Relaxed structures: RbNaTeCl6

A uniaxial stress strained RbNaTeCl6 along [1-100]. Positive strain is tensile. Indices refer to the conventional cell of the ordered crystal (P312). The atoms and the rest of the lattice relaxed, so that the only stress is the imposed one.

RbNaTeCl6 (P312), relaxed in r2SCAN+D3(BJ):
{"group": "P312", "cell": {"a": 6.971, "c": 6.892}, "sites": [["Cl", "6l", 0.3817, 0.0229, 0.7156], ["Na", "1d", "1/3", "2/3", 0.5], ["Rb", "1a", 0, 0, 0], ["Te", "1f", "2/3", "1/3", 0.5]]}

RbNaTeCl6 (P312), -1.2% uniaxial strain along [1-100], relaxed in r2SCAN:
{"group": "C2", "cell": {"a": 7.046, "b": 11.986, "c": 7.131, "beta": 90.46}, "sites": [["Cl", "4c", 0.1353, 0.4884, 0.7073], ["Cl", "4c", 0.1676, 0.1882, 0.7074], ["Cl", "4c", 0.2069, 0.8228, 0.7097], ["Na", "2b", 0, 0.6687, 0.5], ["Rb", "2a", 0, 0.9996, 0], ["Te", "2b", 0, 0.3329, 0.5]]}

RbNaTeCl6 (P312), -1.2% uniaxial strain along [1-100], relaxed in PBEsol:
{"group": "C2", "cell": {"a": 7.041, "b": 11.973, "c": 7.058, "beta": 90.42}, "sites": [["Cl", "4c", 0.1352, 0.4879, 0.7084], ["Cl", "4c", 0.1666, 0.1886, 0.7086], ["Cl", "4c", 0.2081, 0.8229, 0.7114], ["Na", "2b", 0, 0.6688, 0.5], ["Rb", "2a", 0, 0.9997, 0], ["Te", "2b", 0, 0.333, 0.5]]}

RbNaTeCl6 (P312), -1.2% uniaxial strain along [1-100], relaxed in r2SCAN+D3(BJ):
{"group": "C2", "cell": {"a": 7.017, "b": 11.928, "c": 6.928, "beta": 90.46}, "sites": [["Cl", "4c", 0.1323, 0.4894, 0.7139], ["Cl", "4c", 0.1705, 0.189, 0.7139], ["Cl", "4c", 0.207, 0.821, 0.7164], ["Na", "2b", 0, 0.6689, 0.5], ["Rb", "2a", 0, 0.9994, 0], ["Te", "2b", 0, 0.3329, 0.5]]}

RbNaTeCl6 (P312), -2.4% uniaxial strain along [1-100], relaxed in r2SCAN:
{"group": "C2", "cell": {"a": 7.089, "b": 11.84, "c": 7.16, "beta": 90.9}, "sites": [["Cl", "4c", 0.1377, 0.4893, 0.7059], ["Cl", "4c", 0.1701, 0.1864, 0.7061], ["Cl", "4c", 0.2115, 0.8231, 0.7108], ["Na", "2b", 0, 0.6708, 0.5], ["Rb", "2a", 0, 0.9992, 0], ["Te", "2b", 0, 0.3325, 0.5]]}

RbNaTeCl6 (P312), -2.4% uniaxial strain along [1-100], relaxed in PBEsol:
{"group": "C2", "cell": {"a": 7.084, "b": 11.828, "c": 7.084, "beta": 90.83}, "sites": [["Cl", "4c", 0.1378, 0.4888, 0.707], ["Cl", "4c", 0.169, 0.1868, 0.7072], ["Cl", "4c", 0.2128, 0.8229, 0.7128], ["Na", "2b", 0, 0.671, 0.5], ["Rb", "2a", 0, 0.9994, 0], ["Te", "2b", 0, 0.3325, 0.5]]}

RbNaTeCl6 (P312), -2.4% uniaxial strain along [1-100], relaxed in r2SCAN+D3(BJ):
{"group": "C2", "cell": {"a": 7.064, "b": 11.783, "c": 6.957, "beta": 90.95}, "sites": [["Cl", "4c", 0.1351, 0.4902, 0.7121], ["Cl", "4c", 0.1734, 0.1872, 0.7125], ["Cl", "4c", 0.2121, 0.8214, 0.7177], ["Na", "2b", 0, 0.6713, 0.5], ["Rb", "2a", 0, 0.9986, 0], ["Te", "2b", 0, 0.3325, 0.5]]}

RbNaTeCl6 (P312), -3.6% uniaxial strain along [1-100], relaxed in r2SCAN:
{"group": "C2", "cell": {"a": 7.13, "b": 11.695, "c": 7.188, "beta": 91.32}, "sites": [["Cl", "4c", 0.14, 0.4902, 0.7045], ["Cl", "4c", 0.1726, 0.1845, 0.7049], ["Cl", "4c", 0.216, 0.8233, 0.712], ["Na", "2b", 0, 0.6731, 0.5], ["Rb", "2a", 0, 0.9988, 0], ["Te", "2b", 0, 0.332, 0.5]]}

RbNaTeCl6 (P312), -3.6% uniaxial strain along [1-100], relaxed in PBEsol:
{"group": "C2", "cell": {"a": 7.124, "b": 11.683, "c": 7.114, "beta": 91.2}, "sites": [["Cl", "4c", 0.14, 0.4897, 0.7057], ["Cl", "4c", 0.1712, 0.1849, 0.7057], ["Cl", "4c", 0.2171, 0.8231, 0.714], ["Na", "2b", 0, 0.6732, 0.5], ["Rb", "2a", 0, 0.9991, 0], ["Te", "2b", 0, 0.3321, 0.5]]}

RbNaTeCl6 (P312), -3.6% uniaxial strain along [1-100], relaxed in r2SCAN+D3(BJ):
{"group": "C2", "cell": {"a": 7.11, "b": 11.638, "c": 6.982, "beta": 91.46}, "sites": [["Cl", "4c", 0.1376, 0.4911, 0.7107], ["Cl", "4c", 0.1764, 0.1853, 0.7113], ["Cl", "4c", 0.2172, 0.8216, 0.7191], ["Na", "2b", 0, 0.6737, 0.5], ["Rb", "2a", 0, 0.9982, 0], ["Te", "2b", 0, 0.332, 0.5]]}

RbNaTeCl6 (P312), -3.6% uniaxial strain along [1-100], other dimensions held, relaxed in r2SCAN:
{"group": "C2", "cell": {"a": 7.004, "b": 11.695, "c": 7.1, "beta": 90.0}, "sites": [["Cl", "4c", 0.137, 0.4905, 0.7082], ["Cl", "4c", 0.1699, 0.1861, 0.7083], ["Cl", "4c", 0.2075, 0.8218, 0.7149], ["Na", "2b", 0, 0.671, 0.5], ["Rb", "2a", 0, 0.9995, 0], ["Te", "2b", 0, 0.3328, 0.5]]}

RbNaTeCl6 (P312), -3.6% uniaxial strain along [1-100], other dimensions held, relaxed in PBEsol:
{"group": "C2", "cell": {"a": 6.997, "b": 11.683, "c": 7.03, "beta": 90.0}, "sites": [["Cl", "4c", 0.1369, 0.49, 0.7095], ["Cl", "4c", 0.1688, 0.1864, 0.7094], ["Cl", "4c", 0.2087, 0.8219, 0.7166], ["Na", "2b", 0, 0.6711, 0.5], ["Rb", "2a", 0, 0.9995, 0], ["Te", "2b", 0, 0.3329, 0.5]]}

RbNaTeCl6 (P312), -3.6% uniaxial strain along [1-100], other dimensions held, relaxed in r2SCAN+D3(BJ):
{"group": "C2", "cell": {"a": 6.97, "b": 11.638, "c": 6.897, "beta": 90.0}, "sites": [["Cl", "4c", 0.1343, 0.4915, 0.7147], ["Cl", "4c", 0.1736, 0.1874, 0.7153], ["Cl", "4c", 0.2082, 0.8194, 0.7225], ["Na", "2b", 0, 0.6713, 0.5], ["Rb", "2a", 0, 0.9993, 0], ["Te", "2b", 0, 0.3328, 0.5]]}
